Relaxed structures: Sn4S5Se3

In a sheet of Sn4S5Se3, a fraction x of the Sn atoms was replaced by Ge. Every composition used one cell of 12 atoms with 4 of these sites, and the atoms and the in-plane lattice relaxed.

A sheet of Sn3GeS5Se3, relaxed in PBEsol (GPAW):
12
Lattice="3.6465 0 0 0 12.5887 0 0 0 16.3272" pbc="T T F"
Se 1.823 5.373 6.537
S 0 2.045 6.697
S 0 8.329 6.768
S 1.823 11.505 6.801
Sn 1.823 3.21 8.096
Ge 0 6.309 8.101
Sn 1.823 9.363 8.248
Sn 0 12.582 8.26
S 0 4.362 9.501
S 1.823 7.168 9.528
Se 1.823 1.158 9.838
Se 0 10.421 9.888

A sheet of Sn2Ge2S5Se3, relaxed in PBEsol (GPAW):
12
Lattice="3.5863 0 0 0 12.4112 0 0 0 16.2756" pbc="T T F"
Se 1.793 5.261 6.516
S 0 1.898 6.736
S 0 8.227 6.7
S 1.793 11.47 6.836
Sn 1.793 3.113 8.11
Ge 0 6.221 8.078
Ge 0 0 8.234
Sn 1.793 9.287 8.176
S 0 4.286 9.51
S 1.793 7.101 9.496
Se 1.793 1.015 9.757
Se 0 10.385 9.799

A sheet of SnGe3S5Se3, relaxed in PBEsol (GPAW):
12
Lattice="3.5255 0 0 0 12.1898 0 0 0 16.224" pbc="T T F"
Se 1.763 4.932 6.445
S 0 8.312 6.699
S 0 1.928 6.785
S 1.763 11.203 6.829
Sn 0 6.115 8.039
Ge 1.763 2.992 8.117
Ge 1.763 9.188 8.139
Ge 0 12.187 8.199
S 0 4.005 9.478
S 1.763 7.184 9.515
Se 1.763 1.046 9.698
Se 0 10.142 9.692

A sheet of Ge4S5Se3, relaxed in PBEsol (GPAW):
12
Lattice="3.4683 0 0 0 11.9218 0 0 0 16.1725" pbc="T T F"
Se 1.734 4.966 6.504
S 0 1.925 6.735
S 0 7.987 6.708
S 1.734 10.923 6.771
Ge 1.734 2.988 8.081
Ge 0 5.983 8.061
Ge 1.734 8.916 8.107
Ge 0 11.912 8.137
S 0 4.03 9.428
S 1.734 6.921 9.446
Se 1.734 1.046 9.671
Se 0 9.895 9.673
